Crystal record: WRuSi2 (P-6m2)

WRuSi2 was built from WMoSi2 (P-6m2; itself made from MoC by substitution) by replacing Mo by Ru.

Method
r2SCAN: meta-GGA DFT (our DFT code), gave the structure
PBEsol: plane-wave DFT (our DFT code), relaxed for itself

Computing times, on virtual CPUs of a shared AMD EPYC server
Method | k-points | One run
r2SCAN (our DFT code) | 14×14×5 | 26 s on 1 CPU
PBEsol (our DFT code) | 14×14×5 | 19 s on 1 CPU
SCAN (GPAW) | 14×14×5 | not given
HSE06 (our DFT code) | 11×11×4 | 49 s on 2 CPUs
RPA@r2SCAN (VASP) | n/a | not given
PBEsol+DMFT (w2dynamics) | 22×22×10 | not given
One run is the wall time to compute the 4-atom cell from scratch, at fixed geometry with those k-points, plus any analysis of its bands, orbitals and charges, which differs between methods. The RPA's time for a cell covers about twenty starts of its program, on the primitive cell and several k-meshes, which count as one run. DMFT's k-points and times are for primitive cells, which can have fewer atoms, and one run covers its bands and all the iterations of its loop.

The plasma energy is the unscreened one, from the bands' slopes on the Fermi surface, which was sampled on a fine grid of its own, and not on the k-mesh. It is not the plasmon's energy, which is shifted by transitions between bands. Among metals that have been measured, Drude fits to optical data mostly come within 10% of such values for simple and noble metals. They are up to about 40% lower for transition metals and their compounds, and lower still for strongly correlated ones. The mean over directions is a root mean square, and can be far from the value in any one direction: here the values in the basal plane and along c differ by a factor of up to 1.8. Spin-orbit coupling can matter with W: in tests on metals with 5d elements, it lowered the plasma energy by 5% typically and 17% at most. The resistivity is only the part that phonons cause in a perfect, ordered crystal, by the Boltzmann equation with harmonic phonons and no thermal expansion. In tests, half of 74 compounds measured 1.1 to 2 times r2SCAN's value, or 1.2 to 2.1 times PBEsol's, in part from their defects. A quarter measured more, carbides often several times as much, and a few about a third less than was computed. Spin-orbit coupling is left out, and can matter with W: in tests with Ta, W, Re, Ir and Pt, leaving it out put the resistivity 4 to 36% low. The mean over directions is the inverse of the mean conductivity, and is near a polycrystal's value.

Structure
The crystal is hexagonal (P-6m2). Its primitive cell in POSCAR format:
WRuSi2
1.0
3.1998 0 0
-1.5999 2.7711 0
0 0 6.4828
Si Ru W
2 1 1
Direct
0.3333 0.6667 0.2608
0.3333 0.6667 0.7392
0 0 0.5
0 0 0

Stability
At 0 K, r2SCAN finds no imaginary vibration in a supercell of 200 atoms. The RPA's numerical error is about 5 meV per atom in a crystal with a clear gap and 15 in one without, or at times three times that, so it doesn't resolve smaller differences. In RPA@r2SCAN (VASP), at the r2SCAN geometry, this crystal's formation energy from the elements is −0.168 eV/atom.

Properties
Property | Method and value
Formation energy (eV/atom) | r2SCAN gives −0.227, PBEsol gives −0.285
Volume per atom (Å³) | r2SCAN gives 14.37, PBEsol gives 14.21
Resistivity from phonons at 300 K (mean over directions), in μΩ cm | r2SCAN gives 24.9, PBEsol gives 25.6
Drude plasma energy (mean over directions), in eV | r2SCAN gives 4.34, PBEsol gives 4.32

It has no band gap in r2SCAN, and the states at the Fermi level are mainly W d and Ru d. It has none in HSE06 either. Dynamical mean-field theory (PBEsol+DMFT in w2dynamics; U = 4.7 eV and J = 0.62 eV on Ru d) describes the paramagnet at 600 K. Such results depend on U and J. The paramagnet is a Fermi liquid. It has a mass enhancement of 1.1 and no large unscreened d moment.